Relaxed structures from a DFT study of interstitial Zn in Al2O3 (R-3c)

They can include metastable forms, forms that only their symmetry keeps from distorting, and reference structures, such as a clean host or a free molecule. Many lattices were held, and may come from another functional.

A supercell with the defect (32 Al, 48 O and 1 Zn atoms, charge +2), relaxed in r2SCAN:
81
Lattice="-4.7539 -8.2341 0 -9.5079 0 0 -4.7539 -2.7447 -8.6536" pbc="T T T"
Al -14.261 -8.234 -8.411
Al -9.504 -8.16 -8.395
Al -11.823 -4.155 -8.396
Al -7.195 -4.151 -8.396
O -13.333 -9.613 -7.579
O -11.148 -8.371 -7.588
O -15.919 -8.348 -7.579
O -13.532 -6.739 -7.579
O -8.766 -6.726 -7.572
O -10.951 -5.512 -7.573
O -6.191 -5.469 -7.589
O -8.806 -4.227 -7.572
O -11.183 -2.625 -7.588
O -8.639 -9.597 -7.516
O -13.498 -4.186 -7.515
O -6.385 -2.682 -7.517
Al -11.875 -6.868 -6.737
Al -7.13 -6.851 -6.737
Al -9.517 -2.75 -6.737
Al -4.753 -2.745 -6.392
Al -16.633 -9.598 -6.238
Al -11.894 -9.606 -6.239
Al -14.257 -5.498 -6.239
Al -9.508 -5.489 -6.235
O -14.984 -9.732 -5.449
O -12.604 -8.113 -5.45
O -7.872 -8.124 -5.419
O -15.196 -6.86 -5.449
O -10.426 -6.868 -5.413
O -12.606 -5.591 -5.418
O -7.854 -5.598 -5.413
O -10.242 -4.005 -5.413
O -8.045 -2.756 -5.418
O -10.268 -9.719 -5.329
O -5.466 -4.036 -5.33
O -12.788 -2.716 -5.329
Al -14.261 -8.235 -4.728
Al -9.507 -8.218 -4.549
Al -11.871 -4.126 -4.549
Al -7.145 -4.125 -4.549
Al -11.87 -6.854 -4.105
Al -7.144 -6.853 -4.105
Al -9.508 -2.761 -4.105
Al -4.754 -2.744 -3.925
O -6.227 -8.263 -3.325
O -13.549 -6.943 -3.323
O -8.747 -1.26 -3.325
O -10.97 -8.223 -3.235
O -8.773 -6.974 -3.24
O -11.161 -5.381 -3.241
O -6.409 -5.388 -3.235
O -8.589 -4.111 -3.241
O -3.819 -4.119 -3.204
O -11.143 -2.855 -3.234
O -6.411 -2.866 -3.204
O -4.031 -1.247 -3.204
Al -9.507 -5.49 -2.418
Al -4.758 -5.48 -2.415
Al -7.121 -1.373 -2.415
Al -2.382 -1.381 -2.415
Al -14.262 -8.233 -2.262
Al -9.498 -8.229 -1.916
Al -11.885 -4.128 -1.916
Al -7.14 -4.111 -1.916
O -7.832 -8.354 -1.065
O -12.63 -8.297 -1.137
O -10.209 -6.752 -1.082
O -5.517 -6.793 -1.139
O -12.825 -5.509 -1.065
O -8.064 -5.466 -1.081
O -10.249 -4.253 -1.081
O -5.483 -4.24 -1.074
O -7.867 -2.608 -1.065
O -3.096 -2.631 -1.075
O -10.376 -1.382 -1.137
O -5.682 -1.366 -1.074
Al -11.82 -6.828 -0.257
Al -7.192 -6.823 -0.258
Al -9.511 -2.818 -0.258
Al -4.754 -2.745 -0.242
Zn 0 0 0

A supercell with the defect (64 Al, 96 O and 1 Zn atoms, charge +2), relaxed in r2SCAN:
161
Lattice="9.5079 -5.4894 -4.3268 0 10.9788 -4.3268 9.5079 5.4894 4.3268" pbc="T T T"
O 10.273 4.044 -7.52
O 7.874 5.549 -7.52
O 10.377 6.874 -7.52
Al 9.508 5.489 -6.393
Al 9.506 2.717 -6.227
Al 7.108 6.877 -6.227
Al 11.91 6.873 -6.227
O 8.582 1.366 -5.413
O 11.155 2.64 -5.406
O 6.217 5.487 -5.406
O 13.541 6.749 -5.413
O 4.028 6.754 -5.41
O 11.151 8.34 -5.406
O 6.4 8.353 -5.413
O 13.343 9.603 -5.41
O 8.793 4.199 -5.337
O 10.983 5.515 -5.337
O 8.748 6.753 -5.337
Al 9.508 0.017 -4.566
Al 4.768 8.225 -4.566
Al 14.247 8.225 -4.566
Al 7.113 4.105 -4.546
Al 11.904 4.108 -4.546
Al 9.506 8.255 -4.546
Al 9.503 -2.666 -4.074
Al 7.125 1.366 -4.085
Al 11.887 1.369 -4.081
Al 4.75 5.489 -4.081
Al 14.27 5.487 -4.085
Al 2.448 9.57 -4.074
Al 7.129 9.614 -4.085
Al 11.887 9.609 -4.081
Al 16.572 9.563 -4.074
Al 9.508 5.489 -3.924
O 7.86 -2.88 -3.255
O 8.054 -0.008 -3.252
O 10.234 1.26 -3.251
O 5.482 6.975 -3.251
O 14.996 6.979 -3.252
O 12.808 8.233 -3.251
O 17.579 8.247 -3.255
O 5.474 9.497 -3.252
O 3.084 11.1 -3.255
O 12.604 -2.86 -3.247
O 10.246 -1.246 -3.238
O 12.806 0 -3.242
O 5.479 1.258 -3.249
O 14.994 1.257 -3.236
O 7.848 2.847 -3.243
O 3.1 2.853 -3.236
O 12.617 2.851 -3.244
O 5.669 4.115 -3.244
O 10.439 4.105 -3.215
O 15.186 4.116 -3.249
O 3.105 5.377 -3.242
O 7.844 5.375 -3.215
O 12.626 5.373 -3.242
O 0.729 6.983 -3.247
O 10.241 6.987 -3.215
O 3.306 8.218 -3.238
O 8.049 8.248 -3.242
O 10.237 9.501 -3.244
O 14.972 9.496 -3.238
O 7.858 11.093 -3.249
O 12.612 11.09 -3.242
O 15.191 12.345 -3.247
O 10.429 12.357 -3.236
Al 7.13 -1.368 -2.403
Al 11.89 -1.363 -2.393
Al 4.753 2.743 -2.408
Al 9.5 2.724 -2.409
Al 14.264 2.744 -2.408
Al 2.383 6.851 -2.393
Al 7.117 6.879 -2.409
Al 11.906 6.865 -2.409
Al 16.635 6.858 -2.403
Al 4.758 10.977 -2.403
Al 9.507 10.98 -2.408
Al 14.25 10.978 -2.393
Al 4.765 0 -1.934
Al 9.509 -0.002 -1.918
Al 14.257 0.002 -1.923
Al 2.381 4.12 -1.923
Al 7.109 4.113 -1.918
Al 11.898 4.1 -1.918
Al 16.633 4.127 -1.934
Al 4.752 8.234 -1.918
Al 14.263 8.236 -1.918
Al 9.516 8.254 -1.918
Al 7.125 12.341 -1.934
Al 11.885 12.346 -1.923
O 3.825 -1.367 -1.079
O 8.586 -1.378 -1.09
O 6.403 -0.112 -1.085
O 11.157 -0.115 -1.078
O 15.932 -0.122 -1.071
O 4.044 1.483 -1.088
O 8.778 1.477 -1.083
O 13.542 1.481 -1.075
O 1.436 2.731 -1.071
O 6.208 2.746 -1.076
O 10.966 2.73 -1.084
O 15.709 2.76 -1.088
O 4.02 4 -1.075
O 8.775 3.991 -1.111
O 13.534 4.003 -1.076
O 18.287 3.996 -1.079
O 1.644 5.6 -1.083
O 6.389 5.605 -1.084
O 11.171 5.603 -1.111
O 15.91 5.601 -1.085
O 3.829 6.863 -1.078
O 8.577 6.873 -1.111
O 13.347 6.863 -1.083
O 6.398 8.127 -1.083
O 11.168 8.132 -1.084
O 15.916 8.125 -1.09
O 4.021 9.721 -1.09
O 8.782 9.719 -1.076
O 13.536 9.72 -1.078
O 6.209 10.978 -1.085
O 10.962 10.986 -1.075
O 8.77 12.224 -1.088
O 6.412 13.839 -1.079
O 11.155 13.858 -1.072
Al 9.508 5.489 -0.403
Al 2.443 1.415 -0.253
Al 16.568 1.408 -0.253
Al 9.512 13.644 -0.253
Al 7.129 1.369 -0.246
Al 11.887 1.364 -0.242
Al 4.746 5.491 -0.242
Al 14.266 5.489 -0.246
Al 7.129 9.61 -0.246
Al 11.891 9.612 -0.242
Zn 0 0 0
Al 9.509 2.723 0.219
Al 4.768 2.753 0.239
Al 14.247 2.753 0.239
Al 7.112 6.871 0.219
Al 11.902 6.873 0.219
Al 9.508 10.962 0.239
O 10.268 4.225 1.01
O 8.033 5.463 1.01
O 10.222 6.78 1.01
O 5.673 1.376 1.083
O 7.864 2.638 1.08
O 12.615 2.626 1.086
O 5.474 4.23 1.086
O 14.988 4.224 1.083
O 12.799 5.491 1.08
O 7.86 8.338 1.08
O 10.434 9.612 1.086
O 7.863 10.867 1.083
Al 7.106 4.105 1.9
Al 11.908 4.101 1.9
Al 9.51 8.261 1.9
Al 9.508 5.489 2.067
O 8.639 4.104 3.193
O 11.142 5.429 3.193
O 8.743 6.934 3.193

A supercell with the defect (32 Al, 48 O and 1 Zn atoms, charge +2), relaxed in HSE06:
81
Lattice="-4.7509 -8.2288 0 -9.5018 0 0 -4.7509 -2.7429 -8.6486" pbc="T T T"
Al -14.253 -8.229 -8.406
Al -9.498 -8.156 -8.388
Al -11.816 -4.154 -8.389
Al -7.192 -4.148 -8.389
O -13.325 -9.607 -7.575
O -11.142 -8.367 -7.585
O -15.91 -8.344 -7.575
O -13.524 -6.735 -7.576
O -8.761 -6.722 -7.568
O -10.944 -5.51 -7.568
O -6.187 -5.466 -7.585
O -8.801 -4.225 -7.567
O -11.178 -2.624 -7.585
O -8.636 -9.592 -7.51
O -13.49 -4.182 -7.509
O -6.381 -2.681 -7.511
Al -11.868 -6.864 -6.735
Al -7.126 -6.847 -6.735
Al -9.512 -2.748 -6.735
Al -4.751 -2.744 -6.383
Al -16.624 -9.592 -6.234
Al -11.887 -9.601 -6.235
Al -14.248 -5.495 -6.235
Al -9.502 -5.486 -6.23
O -14.975 -9.727 -5.448
O -12.597 -8.108 -5.449
O -7.868 -8.119 -5.416
O -15.187 -6.856 -5.448
O -10.421 -6.864 -5.41
O -12.598 -5.588 -5.415
O -7.849 -5.595 -5.41
O -10.237 -4.003 -5.41
O -8.041 -2.755 -5.415
O -10.263 -9.714 -5.323
O -5.462 -4.034 -5.324
O -12.781 -2.714 -5.323
Al -14.253 -8.23 -4.731
Al -9.502 -8.213 -4.547
Al -11.864 -4.124 -4.547
Al -7.141 -4.123 -4.547
Al -11.863 -6.85 -4.102
Al -7.141 -6.849 -4.102
Al -9.503 -2.76 -4.102
Al -4.751 -2.743 -3.917
O -6.224 -8.259 -3.325
O -13.542 -6.939 -3.324
O -8.741 -1.259 -3.325
O -10.964 -8.218 -3.233
O -8.768 -6.97 -3.238
O -11.155 -5.378 -3.239
O -6.406 -5.385 -3.233
O -8.584 -4.109 -3.239
O -3.817 -4.117 -3.201
O -11.137 -2.854 -3.233
O -6.408 -2.865 -3.2
O -4.029 -1.246 -3.201
Al -9.502 -5.487 -2.418
Al -4.756 -5.478 -2.414
Al -7.117 -1.371 -2.414
Al -2.38 -1.381 -2.414
Al -14.254 -8.229 -2.265
Al -9.492 -8.225 -1.914
Al -11.879 -4.126 -1.914
Al -7.136 -4.109 -1.914
O -12.624 -8.291 -1.138
O -7.827 -8.349 -1.064
O -5.514 -6.791 -1.14
O -10.203 -6.748 -1.081
O -12.818 -5.507 -1.063
O -8.06 -5.463 -1.08
O -10.244 -4.251 -1.081
O -5.48 -4.238 -1.073
O -7.863 -2.606 -1.064
O -3.094 -2.629 -1.074
O -10.369 -1.381 -1.139
O -5.68 -1.366 -1.073
Al -11.813 -6.824 -0.259
Al -7.188 -6.819 -0.259
Al -9.506 -2.817 -0.26
Al -4.752 -2.744 -0.243
Zn 0 -0.001 0

A supercell with the defect (32 Al, 48 O and 1 Zn atoms, charge +2), relaxed in PBEsol:
81
Lattice="-4.7727 -8.2666 0 -9.5455 0 0 -4.7727 -2.7555 -8.6721" pbc="T T T"
Al -14.318 -8.267 -8.425
Al -9.543 -8.195 -8.411
Al -11.872 -4.17 -8.412
Al -7.222 -4.168 -8.412
O -13.384 -9.652 -7.594
O -15.984 -8.383 -7.593
O -11.194 -8.407 -7.604
O -13.587 -6.764 -7.594
O -8.802 -6.751 -7.59
O -10.993 -5.535 -7.59
O -6.213 -5.491 -7.605
O -8.842 -4.246 -7.589
O -11.23 -2.633 -7.604
O -8.673 -9.634 -7.531
O -13.552 -4.204 -7.529
O -6.412 -2.692 -7.531
Al -11.922 -6.895 -6.756
Al -7.16 -6.878 -6.756
Al -9.555 -2.762 -6.756
Al -4.772 -2.757 -6.405
Al -16.699 -9.637 -6.248
Al -11.942 -9.644 -6.248
Al -14.314 -5.521 -6.248
Al -9.546 -5.512 -6.246
O -15.042 -9.775 -5.461
O -12.653 -8.142 -5.462
O -15.26 -6.887 -5.461
O -7.904 -8.155 -5.432
O -10.47 -6.896 -5.425
O -12.654 -5.615 -5.431
O -7.884 -5.622 -5.425
O -10.283 -4.02 -5.426
O -8.079 -2.769 -5.431
O -10.312 -9.76 -5.336
O -5.486 -4.053 -5.337
O -12.84 -2.725 -5.336
Al -14.319 -8.268 -4.745
Al -9.545 -8.251 -4.561
Al -11.918 -4.143 -4.561
Al -7.174 -4.142 -4.561
Al -11.918 -6.881 -4.111
Al -7.173 -6.881 -4.111
Al -9.546 -2.772 -4.111
Al -4.773 -2.755 -3.928
O -6.252 -8.298 -3.336
O -13.606 -6.97 -3.335
O -8.78 -1.263 -3.336
O -11.013 -8.254 -3.241
O -8.809 -7.003 -3.246
O -11.207 -5.402 -3.247
O -6.437 -5.408 -3.241
O -8.622 -4.127 -3.247
O -3.831 -4.136 -3.211
O -11.187 -2.869 -3.24
O -6.439 -2.881 -3.211
O -4.049 -1.248 -3.211
Al -9.546 -5.512 -2.426
Al -4.777 -5.502 -2.424
Al -7.15 -1.379 -2.424
Al -2.393 -1.387 -2.424
Al -14.319 -8.266 -2.267
Al -9.536 -8.261 -1.916
Al -11.932 -4.145 -1.916
Al -7.17 -4.128 -1.916
O -7.861 -8.39 -1.068
O -12.679 -8.331 -1.141
O -10.249 -6.777 -1.083
O -5.54 -6.819 -1.143
O -12.879 -5.532 -1.068
O -8.099 -5.488 -1.082
O -10.289 -4.272 -1.082
O -5.505 -4.259 -1.078
O -7.898 -2.616 -1.068
O -3.107 -2.64 -1.079
O -10.419 -1.389 -1.141
O -5.707 -1.372 -1.078
Al -11.869 -6.856 -0.26
Al -7.22 -6.853 -0.26
Al -9.548 -2.828 -0.261
Al -4.773 -2.756 -0.247
Zn 0 -0.001 0
